Sc2Al2B3N7 (Imm2)

Sc2Al2B3N7 was built from Ga2Al2B3N7 (Imm2; itself made from GaN by substitution) by replacing Ga by Sc.

Structure relaxed by r2SCAN in the program VASP. Also run on that structure: the hybrid HSE06 (VASP). Relaxed separately: PBEsol (VASP).

Computing times, on virtual CPUs of a shared Intel Xeon server
Method | k-points | One run
r2SCAN (VASP) | 8×8×8 | 5.8 min on 2 CPUs
PBEsol (VASP) | 8×8×8 | 4.1 min on 1 CPU
r2SCAN+rVV10 (VASP) | 8×8×8 | 11 min on 2 CPUs
TASK (VASP) | 8×8×8 | 23 min on 2 CPUs
HSE06 (VASP) | 5×5×5 | 28 min on 16 CPUs
One run is the wall time to compute the 14-atom cell from scratch, at fixed geometry with those k-points, plus any analysis of its bands, orbitals and charges, which differs between methods.

A machine-learned potential finds that this structure, once disturbed, distorts and gains at least 242 meV per atom.

data_Sc2Al2B3N7
_symmetry_space_group_name_H-M 'Imm2'
_symmetry_Int_Tables_number 44
_cell_length_a 2.907
_cell_length_b 2.918
_cell_length_c 30.708
_cell_angle_alpha 90
_cell_angle_beta 90
_cell_angle_gamma 90
loop_
_atom_site_label
_atom_site_fract_x
_atom_site_fract_y
_atom_site_fract_z
B1 0 0 0.5721
B2 0 0 0.7194
B3 0 0 0.2751
N1 0 0.5 0.0442
N2 0.5 0 0.0996
N3 0 0.5 0.1925
N4 0.5 0 0.2473
N5 0 0.5 0.3021
N6 0.5 0 0.3946
N7 0 0.5 0.4695
Al1 0 0 0.0068
Al2 0 0 0.432
Sc1 0 0 0.146
Sc2 0 0 0.8487

At 0 K, PBEsol finds it unstable, with imaginary vibration at the zone centre (down to 110i cm⁻¹).

Property | r2SCAN | HSE06 | PBEsol
Band gap (eV) | 1.73 | 2.55 | 1.23
Formation energy (eV/atom) | −1.073 | n/a | −1.022
Volume per atom (Å³) | 9.30 | n/a | 9.22
Harmonic-mean electron mass (m_e) | 0.538 | n/a | 0.506
Harmonic-mean hole mass (m_e) | 1.45 | n/a | 1.46
Highest TO phonon at Γ (cm⁻¹) | n/a | n/a | 983

In r2SCAN the gap is nearly direct; the valence edge is mainly N p.